Monoclinic RbNaCuAs from first principles

The starting structure is a calculated one from the Open Quantum Materials Database.

How was it computed?
PBEsol: plane-wave DFT (GPAW), gave the structure
HSE06: hybrid DFT (VASP), relaxed for itself
r2SCAN: meta-GGA DFT (GPAW), relaxed for itself

Computing times, on virtual CPUs of a shared Intel Xeon server
Method | k-points | One run
PBEsol (GPAW) | 5×5×5 | 2.8 min on 2 CPUs
r2SCAN (GPAW) | 5×5×5 | 4.5 min on 8 CPUs
TASK (VASP) | 5×5×5 | not given
M11 (VASP) | 3×3×3 | not given
HSE06 (VASP) | 3×3×3 | not given
One run is the wall time to compute the 8-atom cell from scratch, at fixed geometry with those k-points, plus any analysis of its bands, orbitals and charges, which differs between methods. Semilocal runs correct the energies, forces and stresses of HSE06 (VASP) for a coarse k-mesh, and a single run's time leaves them out.

The HSE06 k-mesh is coarse, which can put its gap about 0.05 eV off.

Where are the atoms?
The crystal is monoclinic (P21/m). Its primitive cell in extended XYZ format, in Å:
8
Lattice="6.3298 0 0.1029 0 5.358 0 -1.4341 0 6.2382" pbc="T T T"
Na 4.762 4.018 3.524
Na 0.133 1.339 2.817
Cu 0 2.679 0
Cu 0 0 0
As 0.896 4.018 1.682
As 4 1.339 4.659
Rb 1.693 4.018 5.045
Rb 3.203 1.339 1.296

What does the calculation predict?
Property | PBEsol | HSE06 | r2SCAN
Band gap (eV) | 0.82 | 1.33 | 1.08
Formation energy (eV/atom) | −0.296 | −0.418 | n/a
Volume per atom (Å³) | 26.54 | 28.58 | 27.63
Bulk modulus (GPa) | 12 | n/a | 17
Harmonic-mean electron mass (m_e) | 0.243 | 0.247 | n/a

In PBEsol the gap is indirect. M11 typically makes a semiconductor's gap 4.2 eV too wide. The hybrid M11 in the program VASP disagrees on the band gap, giving 5.61 eV. Local-orbital LDA in the program SIESTA has no result, as its relaxation didn't settle in 14 steps. The machine-learned potential PET-MAD-S 1.6 has no result, as it relaxes the crystal to another structure.

What is known of its stability?
At 0 K, PBEsol finds no imaginary vibration at the zone centre, though PBEsol in the program VASP finds almost no stiffness against one strain.